Relaxed structures: HgTe

A uniaxial stress strained HgTe along [1-100]. Positive strain is tensile. The atoms and the rest of the lattice relaxed, so that the only stress is the imposed one.

HgTe (P3221), -0.75% uniaxial strain along [1-100], relaxed in PBEsol (Quantum ESPRESSO):
{"group": "C2", "cell": {"a": 7.756, "b": 4.521, "c": 10.193, "beta": 90.19}, "sites": [["Hg", "2a", 0, 0.646, 0], ["Hg", "4c", 0.1767, 0.1765, 0.667], ["Te", "2b", 0, 0.5451, 0.5], ["Te", "4c", 0.2266, 0.2279, 0.1667]]}

HgTe (P3221), -1.5% uniaxial strain along [1-100], relaxed in PBEsol (Quantum ESPRESSO):
{"group": "C2", "cell": {"a": 7.698, "b": 4.53, "c": 10.225, "beta": 90.38}, "sites": [["Hg", "2a", 0, 0.6461, 0], ["Hg", "4c", 0.1764, 0.176, 0.6673], ["Te", "2b", 0, 0.5452, 0.5], ["Te", "4c", 0.2257, 0.2283, 0.1667]]}

HgTe (P3221), -2.25% uniaxial strain along [1-100], relaxed in PBEsol (Quantum ESPRESSO):
{"group": "C2", "cell": {"a": 7.639, "b": 4.538, "c": 10.254, "beta": 90.56}, "sites": [["Hg", "2a", 0, 0.6464, 0], ["Hg", "4c", 0.1761, 0.1755, 0.6677], ["Te", "2b", 0, 0.5453, 0.5], ["Te", "4c", 0.2248, 0.2286, 0.1668]]}

HgTe (P3221), -2.25% uniaxial strain along [1-100], other dimensions held, relaxed in PBEsol (Quantum ESPRESSO):
{"group": "C2", "cell": {"a": 7.639, "b": 4.512, "c": 10.163, "beta": 90.0}, "sites": [["Hg", "2a", 0, 0.6462, 0], ["Hg", "4c", 0.176, 0.1767, 0.6678], ["Te", "2b", 0, 0.5489, 0.5], ["Te", "4c", 0.2226, 0.2257, 0.1674]]}
